Relaxed structures: InN

Films of InN with (10-10) faces were cut to different thicknesses. Each has the bulk's composition, and bare surfaces. The in-plane lattice was held at the bulk's, and all atoms relaxed.

The (10-10) surface of InN (P63mc), 6.1 Å film, relaxed in r2SCAN (VASP):
8
Lattice="3.5512 0 0 0 5.7276 0 0 0 17.0768" pbc="T T F"
N 1.776 5.004 6.475
In 1.776 2.985 6.829
In 0 5.706 7.32
N 0 2.113 7.543
N 0 4.976 9.534
In 0 2.842 9.756
In 1.776 0.122 10.248
N 1.776 2.14 10.602

The (10-10) surface of InN (P63mc), 6.1 Å film, relaxed in LDA (CP2K):
8
Lattice="3.5171 0 0 0 5.7007 0 0 0 17.0768" pbc="T T F"
N 1.759 4.98 6.496
In 1.759 2.975 6.843
In 0 5.681 7.345
N 0 2.098 7.554
N 0 4.949 9.522
In 0 2.831 9.732
In 1.759 0.124 10.234
N 1.759 2.129 10.581

The (10-10) surface of InN (P63mc), 9.2 Å film, relaxed in r2SCAN (VASP):
12
Lattice="3.5512 0 0 0 5.7276 0 0 0 20.1344" pbc="T T F"
N 1.776 5.033 6.48
In 1.776 3.009 6.767
In 0 5.696 7.395
N 0 2.123 7.514
N 0 5.008 9.535
In 0 2.843 9.634
In 1.776 5.707 10.501
N 1.776 2.144 10.599
N 1.776 4.987 12.62
In 1.776 2.832 12.739
In 0 0.145 13.367
N 0 2.17 13.654

The (10-10) surface of InN (P63mc), 9.2 Å film, relaxed in LDA (CP2K):
12
Lattice="3.5171 0 0 0 5.7007 0 0 0 20.1344" pbc="T T F"
N 1.759 5.007 6.512
In 1.759 2.997 6.799
In 0 5.67 7.425
N 0 2.106 7.539
N 0 4.984 9.54
In 0 2.837 9.633
In 1.759 5.687 10.501
N 1.759 2.134 10.594
N 1.759 4.957 12.595
In 1.759 2.82 12.709
In 0 0.147 13.336
N 0 2.156 13.622

The (10-10) surface of InN (P63mc), 12.2 Å film, relaxed in r2SCAN (VASP):
16
Lattice="3.5512 0 0 0 5.7276 0 0 0 23.192" pbc="T T F"
N 1.776 5.044 6.469
In 1.776 3.019 6.745
In 0 5.699 7.398
N 0 2.131 7.499
N 0 5.022 9.531
In 0 2.859 9.604
In 1.776 5.698 10.537
N 1.776 2.146 10.581
N 1.776 5.01 12.611
In 1.776 2.834 12.655
In 0 5.723 13.588
N 0 2.158 13.661
N 0 4.994 15.693
In 0 2.835 15.794
In 1.776 0.155 16.447
N 1.776 2.18 16.723

The (10-10) surface of InN (P63mc), 12.2 Å film, relaxed in PBEsol (VASP):
16
Lattice="3.5387 0 0 0 5.7164 0 0 0 23.192" pbc="T T F"
N 1.769 5.04 6.471
In 1.769 3.023 6.778
In 0 5.687 7.413
N 0 2.122 7.515
N 0 5.009 9.536
In 0 2.852 9.612
In 1.769 5.684 10.541
N 1.769 2.136 10.586
N 1.769 4.995 12.606
In 1.769 2.826 12.651
In 0 5.71 13.58
N 0 2.151 13.656
N 0 4.98 15.677
In 0 2.829 15.779
In 1.769 0.165 16.414
N 1.769 2.182 16.721

The (10-10) surface of InN (P63mc), 12.2 Å film, relaxed in LDA (CP2K):
16
Lattice="3.5171 0 0 0 5.7007 0 0 0 23.192" pbc="T T F"
N 1.759 5.016 6.517
In 1.759 3.006 6.793
In 0 5.673 7.444
N 0 2.112 7.54
In 0 2.853 9.62
N 0 4.997 9.552
In 1.759 5.678 10.55
N 1.759 2.134 10.59
In 1.759 2.828 12.642
N 1.759 4.984 12.602
In 0 0.002 13.572
N 0 2.147 13.64
In 0 2.822 15.748
N 0 4.963 15.652
In 1.759 0.155 16.399
N 1.759 2.166 16.675
